Relaxed structures: NbAl2

In NbAl2, a fraction x of the Nb atoms was replaced by Zr. Every composition used one cell of 6 atoms with 2 of these sites, and the atoms and the lattice relaxed.

NbAl2 (P6/mmm), relaxed in mBEEF (VASP):
{"group": "P6/mmm", "cell": {"a": 4.437, "c": 2.803}, "sites": [["Al", "2d", "1/3", "2/3", 0.5], ["Nb", "1a", 0, 0, 0]]}

NbAl2 (P6/mmm), relaxed in HISS+SOC (our DFT code):
{"group": "P6/mmm", "cell": {"a": 4.455, "c": 2.794}, "sites": [["Al", "2d", "1/3", "2/3", 0.5], ["Nb", "1a", 0, 0, 0]]}

NbAl2 (P6/mmm), relaxed in vdW-DF-cx (SIESTA):
{"group": "P6/mmm", "cell": {"a": 4.485, "c": 2.809}, "sites": [["Al", "2d", "1/3", "2/3", 0.5], ["Nb", "1a", 0, 0, 0]]}

ZrNbAl4 (P6/mmm), unstable to distortion according to a learned potential, relaxed in PBEsol (our DFT code):
{"group": "P6/mmm", "cell": {"a": 4.427, "c": 5.955}, "sites": [["Al", "4h", "1/3", "2/3", 0.2625], ["Nb", "1b", 0, 0, 0.5], ["Zr", "1a", 0, 0, 0]]}

ZrNbAl4 (P6/mmm), unstable to distortion according to a learned potential, relaxed in LDA (VASP):
{"group": "P6/mmm", "cell": {"a": 4.395, "c": 5.927}, "sites": [["Al", "4h", "1/3", "2/3", 0.2625], ["Nb", "1b", 0, 0, 0.5], ["Zr", "1a", 0, 0, 0]]}

ZrNbAl4 (P6/mmm), unstable to distortion according to a learned potential, relaxed in mBEEF (VASP):
{"group": "P6/mmm", "cell": {"a": 4.42, "c": 5.979}, "sites": [["Al", "4h", "1/3", "2/3", 0.2636], ["Nb", "1b", 0, 0, 0.5], ["Zr", "1a", 0, 0, 0]]}

ZrNbAl4 (P6/mmm), unstable to distortion according to a learned potential, relaxed in SCAN (GPAW):
{"group": "P6/mmm", "cell": {"a": 4.436, "c": 5.996}, "sites": [["Al", "4h", "1/3", "2/3", 0.2637], ["Nb", "1b", 0, 0, 0.5], ["Zr", "1a", 0, 0, 0]]}

ZrNbAl4 (P6/mmm), unstable to distortion according to a learned potential, relaxed in HSE06 (our DFT code):
{"group": "P6/mmm", "cell": {"a": 4.43, "c": 5.998}, "sites": [["Al", "4h", "1/3", "2/3", 0.2638], ["Nb", "1b", 0, 0, 0.5], ["Zr", "1a", 0, 0, 0]]}

ZrNbAl4 (P6/mmm), unstable to distortion according to a learned potential, relaxed in HISS+SOC (our DFT code):
{"group": "P6/mmm", "cell": {"a": 4.413, "c": 6.012}, "sites": [["Al", "4h", "1/3", "2/3", 0.2642], ["Nb", "1b", 0, 0, 0.5], ["Zr", "1a", 0, 0, 0]]}

ZrNbAl4 (P6/mmm), unstable to distortion according to a learned potential, relaxed in vdW-DF-cx (SIESTA):
{"group": "P6/mmm", "cell": {"a": 4.461, "c": 5.982}, "sites": [["Al", "4h", "1/3", "2/3", 0.2622], ["Nb", "1b", 0, 0, 0.5], ["Zr", "1a", 0, 0, 0]]}

ZrAl2 (P6/mmm), relaxed in mBEEF (VASP):
{"group": "P6/mmm", "cell": {"a": 4.383, "c": 3.203}, "sites": [["Al", "2d", "1/3", "2/3", 0.5], ["Zr", "1a", 0, 0, 0]]}

ZrAl2 (P6/mmm), relaxed in SCAN (GPAW):
{"group": "P6/mmm", "cell": {"a": 4.395, "c": 3.213}, "sites": [["Al", "2d", "1/3", "2/3", 0.5], ["Zr", "1a", 0, 0, 0]]}

ZrAl2 (P6/mmm), relaxed in HSE06 (our DFT code):
{"group": "P6/mmm", "cell": {"a": 4.404, "c": 3.19}, "sites": [["Al", "2d", "1/3", "2/3", 0.5], ["Zr", "1a", 0, 0, 0]]}

ZrAl2 (P6/mmm), relaxed in HISS+SOC (our DFT code):
{"group": "P6/mmm", "cell": {"a": 4.393, "c": 3.187}, "sites": [["Al", "2d", "1/3", "2/3", 0.5], ["Zr", "1a", 0, 0, 0]]}

ZrAl2 (P6/mmm), relaxed in vdW-DF-cx (SIESTA):
{"group": "P6/mmm", "cell": {"a": 4.42, "c": 3.196}, "sites": [["Al", "2d", "1/3", "2/3", 0.5], ["Zr", "1a", 0, 0, 0]]}
